Relaxed structures: Sn3Ge11

In Sn3Ge11, every Sn atom was replaced by Si or Pb. Each began in the structure of Sn3Ge11, and the atoms and the lattice relaxed within its symmetry.

Sn3Ge11 (R3m), relaxed in PBEsol:
{"group": "R3m", "cell": {"a": 4.152, "c": 71.284}, "sites": [["Ge", "3a", 0, 0, 0.106], ["Ge", "3a", 0, 0, 0.1404], ["Ge", "3a", 0, 0, 0.2527], ["Ge", "3a", 0, 0, 0.2873], ["Ge", "3a", 0, 0, 0.4286], ["Ge", "3a", 0, 0, 0.5753], ["Ge", "3a", 0, 0, 0.6766], ["Ge", "3a", 0, 0, 0.7111], ["Ge", "3a", 0, 0, 0.8577], ["Ge", "3a", 0, 0, 0.9647], ["Ge", "3a", 0, 0, 0.9993], ["Sn", "3a", 0, 0, 0.3914], ["Sn", "3a", 0, 0, 0.5381], ["Sn", "3a", 0, 0, 0.8208]]}

Si3Ge11 (R3m), relaxed in PBEsol:
{"group": "R3m", "cell": {"a": 3.971, "c": 68.072}, "sites": [["Ge", "3a", 0, 0, 0.0358], ["Ge", "3a", 0, 0, 0.1431], ["Ge", "3a", 0, 0, 0.2847], ["Ge", "3a", 0, 0, 0.3209], ["Ge", "3a", 0, 0, 0.4297], ["Ge", "3a", 0, 0, 0.5715], ["Ge", "3a", 0, 0, 0.7147], ["Ge", "3a", 0, 0, 0.7508], ["Ge", "3a", 0, 0, 0.8564], ["Ge", "3a", 0, 0, 0.8925], ["Ge", "3a", 0, 0, 0.9998], ["Si", "3a", 0, 0, 0.1784], ["Si", "3a", 0, 0, 0.4649], ["Si", "3a", 0, 0, 0.6067]]}

Pb3Ge11 (R3m), relaxed in PBEsol:
{"group": "R3m", "cell": {"a": 4.192, "c": 73.091}, "sites": [["Ge", "3a", 0, 0, 0.1055], ["Ge", "3a", 0, 0, 0.1391], ["Ge", "3a", 0, 0, 0.254], ["Ge", "3a", 0, 0, 0.2879], ["Ge", "3a", 0, 0, 0.4285], ["Ge", "3a", 0, 0, 0.5771], ["Ge", "3a", 0, 0, 0.6757], ["Ge", "3a", 0, 0, 0.7093], ["Ge", "3a", 0, 0, 0.8578], ["Ge", "3a", 0, 0, 0.9649], ["Ge", "3a", 0, 0, 0.9987], ["Pb", "3a", 0, 0, 0.3911], ["Pb", "3a", 0, 0, 0.5396], ["Pb", "3a", 0, 0, 0.8209]]}

Pb3Ge11 (R3m), held on the lattice of Sn3Ge11, relaxed in r2SCAN:
{"group": "R3m", "cell": {"a": 4.157, "c": 71.334}, "sites": [["Ge", "3a", 0, 0, 0.1053], ["Ge", "3a", 0, 0, 0.1392], ["Ge", "3a", 0, 0, 0.2538], ["Ge", "3a", 0, 0, 0.288], ["Ge", "3a", 0, 0, 0.4285], ["Ge", "3a", 0, 0, 0.577], ["Ge", "3a", 0, 0, 0.6758], ["Ge", "3a", 0, 0, 0.7096], ["Ge", "3a", 0, 0, 0.8579], ["Ge", "3a", 0, 0, 0.9648], ["Ge", "3a", 0, 0, 0.9989], ["Pb", "3a", 0, 0, 0.3909], ["Pb", "3a", 0, 0, 0.5394], ["Pb", "3a", 0, 0, 0.8207]]}

Pb3Ge11 (R3m), held on the lattice of Sn3Ge11, relaxed in PBEsol:
{"group": "R3m", "cell": {"a": 4.152, "c": 71.284}, "sites": [["Ge", "3a", 0, 0, 0.1053], ["Ge", "3a", 0, 0, 0.1391], ["Ge", "3a", 0, 0, 0.2538], ["Ge", "3a", 0, 0, 0.288], ["Ge", "3a", 0, 0, 0.4285], ["Ge", "3a", 0, 0, 0.5772], ["Ge", "3a", 0, 0, 0.6756], ["Ge", "3a", 0, 0, 0.7095], ["Ge", "3a", 0, 0, 0.8579], ["Ge", "3a", 0, 0, 0.9647], ["Ge", "3a", 0, 0, 0.9989], ["Pb", "3a", 0, 0, 0.391], ["Pb", "3a", 0, 0, 0.5396], ["Pb", "3a", 0, 0, 0.8208]]}
